Relaxed structures: La2Ni4Sb2CN

A uniaxial stress strained La2Ni4Sb2CN along [010]. Positive strain is tensile. Indices refer to the conventional cell of the ordered crystal (C2/m). The atoms and the rest of the lattice relaxed, so that the only stress is the imposed one.

La2Ni4Sb2CN (C2/m), -1.5% uniaxial strain along [010], relaxed in r2SCAN:
{"group": "C2/m", "cell": {"a": 12.054, "b": 3.901, "c": 7.029, "beta": 90.58}, "sites": [["C", "2a", 0, 0, 0], ["La", "4i", 0.0417, 0.5, 0.734], ["N", "2c", 0, 0, 0.5], ["Ni", "4i", 0.1426, 0, 0.0577], ["Ni", "4i", 0.1548, 0, 0.4378], ["Sb", "4i", 0.232, 0.5, 0.245]]}

La2Ni4Sb2CN (C2/m), -1.5% uniaxial strain along [010], relaxed in PBEsol:
{"group": "C2/m", "cell": {"a": 11.887, "b": 3.861, "c": 6.995, "beta": 90.33}, "sites": [["C", "2a", 0, 0, 0], ["La", "4i", 0.0403, 0.5, 0.7358], ["N", "2c", 0, 0, 0.5], ["Ni", "4i", 0.1455, 0, 0.0563], ["Ni", "4i", 0.1552, 0, 0.4408], ["Sb", "4i", 0.2325, 0.5, 0.2454]]}

La2Ni4Sb2CN (C2/m), -1.5% uniaxial strain along [010], relaxed in HSE06:
{"group": "C2/m", "cell": {"a": 12.065, "b": 3.868, "c": 7.014, "beta": 91.17}, "sites": [["C", "2a", 0, 0, 0], ["La", "4i", 0.0421, 0.5, 0.7304], ["N", "2c", 0, 0, 0.5], ["Ni", "4i", 0.1413, 0, 0.0562], ["Ni", "4i", 0.1555, 0, 0.4361], ["Sb", "4i", 0.2328, 0.5, 0.2436]]}

La2Ni4Sb2CN (C2/m), -0.75% uniaxial strain along [010], relaxed in r2SCAN:
{"group": "C2/m", "cell": {"a": 12.041, "b": 3.931, "c": 7.0, "beta": 90.68}, "sites": [["C", "2a", 0, 0, 0], ["La", "4i", 0.0427, 0.5, 0.7341], ["N", "2c", 0, 0, 0.5], ["Ni", "4i", 0.1426, 0, 0.0581], ["Ni", "4i", 0.1541, 0, 0.4364], ["Sb", "4i", 0.2315, 0.5, 0.2454]]}

La2Ni4Sb2CN (C2/m), -0.75% uniaxial strain along [010], relaxed in PBEsol:
{"group": "C2/m", "cell": {"a": 11.877, "b": 3.89, "c": 6.962, "beta": 90.42}, "sites": [["C", "2a", 0, 0, 0], ["La", "4i", 0.0413, 0.5, 0.7358], ["N", "2c", 0, 0, 0.5], ["Ni", "4i", 0.1453, 0, 0.0572], ["Ni", "4i", 0.1546, 0, 0.4393], ["Sb", "4i", 0.232, 0.5, 0.2456]]}

La2Ni4Sb2CN (C2/m), -0.75% uniaxial strain along [010], relaxed in HSE06:
{"group": "C2/m", "cell": {"a": 12.035, "b": 3.898, "c": 6.991, "beta": 91.29}, "sites": [["C", "2a", 0, 0, 0], ["La", "4i", 0.043, 0.5, 0.7305], ["N", "2c", 0, 0, 0.5], ["Ni", "4i", 0.1416, 0, 0.0562], ["Ni", "4i", 0.155, 0, 0.4351], ["Sb", "4i", 0.2324, 0.5, 0.2441]]}

La2Ni4Sb2CN (C2/m), +0.75% uniaxial strain along [010], relaxed in r2SCAN:
{"group": "C2/m", "cell": {"a": 12.012, "b": 3.99, "c": 6.946, "beta": 90.9}, "sites": [["C", "2a", 0, 0, 0], ["La", "4i", 0.0446, 0.5, 0.7344], ["N", "2c", 0, 0, 0.5], ["Ni", "4i", 0.1427, 0, 0.0587], ["Ni", "4i", 0.1526, 0, 0.4336], ["Sb", "4i", 0.2305, 0.5, 0.2464]]}

La2Ni4Sb2CN (C2/m), +0.75% uniaxial strain along [010], relaxed in PBEsol:
{"group": "C2/m", "cell": {"a": 11.86, "b": 3.949, "c": 6.9, "beta": 90.66}, "sites": [["C", "2a", 0, 0, 0], ["La", "4i", 0.0432, 0.5, 0.7361], ["N", "2c", 0, 0, 0.5], ["Ni", "4i", 0.1452, 0, 0.0581], ["Ni", "4i", 0.1529, 0, 0.4364], ["Sb", "4i", 0.2311, 0.5, 0.2465]]}

La2Ni4Sb2CN (C2/m), +0.75% uniaxial strain along [010], relaxed in HSE06:
{"group": "C2/m", "cell": {"a": 11.973, "b": 3.956, "c": 6.952, "beta": 91.59}, "sites": [["C", "2a", 0, 0, 0], ["La", "4i", 0.0448, 0.5, 0.7307], ["N", "2c", 0, 0, 0.5], ["Ni", "4i", 0.1423, 0, 0.0561], ["Ni", "4i", 0.1542, 0, 0.433], ["Sb", "4i", 0.2314, 0.5, 0.2451]]}

La2Ni4Sb2CN (C2/m), +1.5% uniaxial strain along [010], relaxed in r2SCAN:
{"group": "C2/m", "cell": {"a": 11.997, "b": 4.02, "c": 6.922, "beta": 91.01}, "sites": [["C", "2a", 0, 0, 0], ["La", "4i", 0.0456, 0.5, 0.7346], ["N", "2c", 0, 0, 0.5], ["Ni", "4i", 0.1428, 0, 0.0586], ["Ni", "4i", 0.1519, 0, 0.4323], ["Sb", "4i", 0.23, 0.5, 0.247]]}

La2Ni4Sb2CN (C2/m), +1.5% uniaxial strain along [010], relaxed in PBEsol:
{"group": "C2/m", "cell": {"a": 11.845, "b": 3.978, "c": 6.873, "beta": 90.78}, "sites": [["C", "2a", 0, 0, 0], ["La", "4i", 0.0444, 0.5, 0.7361], ["N", "2c", 0, 0, 0.5], ["Ni", "4i", 0.1452, 0, 0.0584], ["Ni", "4i", 0.1524, 0, 0.4351], ["Sb", "4i", 0.2305, 0.5, 0.2469]]}

La2Ni4Sb2CN (C2/m), +1.5% uniaxial strain along [010], relaxed in HSE03:
{"group": "C2/m", "cell": {"a": 11.951, "b": 3.991, "c": 6.939, "beta": 91.62}, "sites": [["C", "2a", 0, 0, 0], ["La", "4i", 0.0455, 0.5, 0.7315], ["N", "2c", 0, 0, 0.5], ["Ni", "4i", 0.1427, 0, 0.0564], ["Ni", "4i", 0.1533, 0, 0.4323], ["Sb", "4i", 0.231, 0.5, 0.2458]]}

La2Ni4Sb2CN (C2/m), +1.5% uniaxial strain along [010], relaxed in HSE06:
{"group": "C2/m", "cell": {"a": 11.936, "b": 3.986, "c": 6.936, "beta": 91.72}, "sites": [["C", "2a", 0, 0, 0], ["La", "4i", 0.0456, 0.5, 0.7308], ["N", "2c", 0, 0, 0.5], ["Ni", "4i", 0.1427, 0, 0.0559], ["Ni", "4i", 0.1538, 0, 0.4321], ["Sb", "4i", 0.231, 0.5, 0.2456]]}

La2Ni4Sb2CN (C2/m), +1.5% uniaxial strain along [010], other dimensions held, relaxed in r2SCAN:
{"group": "C2/m", "cell": {"a": 12.027, "b": 4.02, "c": 6.973, "beta": 90.8}, "sites": [["C", "2a", 0, 0, 0], ["La", "4i", 0.0449, 0.5, 0.7344], ["N", "2c", 0, 0, 0.5], ["Ni", "4i", 0.1424, 0, 0.0588], ["Ni", "4i", 0.1519, 0, 0.4326], ["Sb", "4i", 0.2303, 0.5, 0.247]]}

La2Ni4Sb2CN (C2/m), +1.5% uniaxial strain along [010], other dimensions held, relaxed in PBEsol:
{"group": "C2/m", "cell": {"a": 11.866, "b": 3.978, "c": 6.931, "beta": 90.53}, "sites": [["C", "2a", 0, 0, 0], ["La", "4i", 0.0437, 0.5, 0.7358], ["N", "2c", 0, 0, 0.5], ["Ni", "4i", 0.145, 0, 0.0584], ["Ni", "4i", 0.1528, 0, 0.4358], ["Sb", "4i", 0.2307, 0.5, 0.2467]]}

La2Ni4Sb2CN (C2/m), +1.5% uniaxial strain along [010], other dimensions held, relaxed in HSE06:
{"group": "C2/m", "cell": {"a": 12.002, "b": 3.986, "c": 6.972, "beta": 91.4}, "sites": [["C", "2a", 0, 0, 0], ["La", "4i", 0.045, 0.5, 0.7305], ["N", "2c", 0, 0, 0.5], ["Ni", "4i", 0.1419, 0, 0.0562], ["Ni", "4i", 0.1536, 0, 0.4322], ["Sb", "4i", 0.2313, 0.5, 0.2456]]}
